Relaxed structures: ScPb2TaO6

In ScPb2TaO6, every Sc atom was replaced by Al, Fe, La or Bi. Each began in the structure of ScPb2TaO6, and the atoms and the lattice relaxed within its symmetry.

ScPb2TaO6 (I4/m), unstable to distortion according to a learned potential, relaxed in PBEsol:
{"group": "I4/m", "cell": {"a": 5.68, "c": 8.172}, "sites": [["O", "4e", 0, 0, 0.2563], ["O", "8h", 0.1982, 0.7113, 0.5], ["Pb", "4d", 0, 0.5, 0.25], ["Sc", "2a", 0, 0, 0], ["Ta", "2b", 0, 0, 0.5]]}

AlPb2TaO6 (Fm-3m), relaxed in PBEsol:
{"group": "Fm-3m", "cell": {"a": 7.828}, "sites": [["Al", "4a", 0, 0, 0], ["O", "24e", 0, 0, 0.2459], ["Pb", "8c", 0.25, 0.25, 0.25], ["Ta", "4b", 0, 0, 0.5]]}

FePb2TaO6 (I4/m), spin-polarized, not the ground state, relaxed in r2SCAN:
{"group": "I4/m", "cell": {"a": 5.631, "c": 8.053}, "sites": [["Fe", "2a", 0, 0, 0], ["O", "4e", 0, 0, 0.2527], ["O", "8h", 0.2141, 0.7188, 0.5], ["Pb", "4d", 0, 0.5, 0.25], ["Ta", "2b", 0, 0, 0.5]]}

LaPb2TaO6 (I4/m), unstable to distortion according to a learned potential, relaxed in r2SCAN:
{"group": "I4/m", "cell": {"a": 5.955, "c": 8.682}, "sites": [["La", "2a", 0, 0, 0], ["O", "4e", 0, 0, 0.2706], ["O", "8h", 0.1513, 0.7008, 0.5], ["Pb", "4d", 0, 0.5, 0.25], ["Ta", "2b", 0, 0, 0.5]]}

BiPb2TaO6 (I4/m), unstable to distortion according to a learned potential, relaxed in PBEsol:
{"group": "I4/m", "cell": {"a": 5.873, "c": 8.587}, "sites": [["Bi", "2a", 0, 0, 0], ["O", "4e", 0, 0, 0.2689], ["O", "8h", 0.155, 0.6982, 0.5], ["Pb", "4d", 0, 0.5, 0.25], ["Ta", "2b", 0, 0, 0.5]]}

BiPb2TaO6 (I4/m), unstable to distortion according to a learned potential, relaxed in r2SCAN:
{"group": "I4/m", "cell": {"a": 5.901, "c": 8.601}, "sites": [["Bi", "2a", 0, 0, 0], ["O", "4e", 0, 0, 0.2691], ["O", "8h", 0.1569, 0.7006, 0.5], ["Pb", "4d", 0, 0.5, 0.25], ["Ta", "2b", 0, 0, 0.5]]}

AlPb2TaO6 (I4/m), held on the lattice of ScPb2TaO6, relaxed in PBEsol:
{"group": "I4/m", "cell": {"a": 5.68, "c": 8.172}, "sites": [["Al", "2a", 0, 0, 0], ["O", "4e", 0, 0, 0.2506], ["O", "8h", 0.2461, 0.2494, 0], ["Pb", "4d", 0, 0.5, 0.25], ["Ta", "2b", 0, 0, 0.5]]}
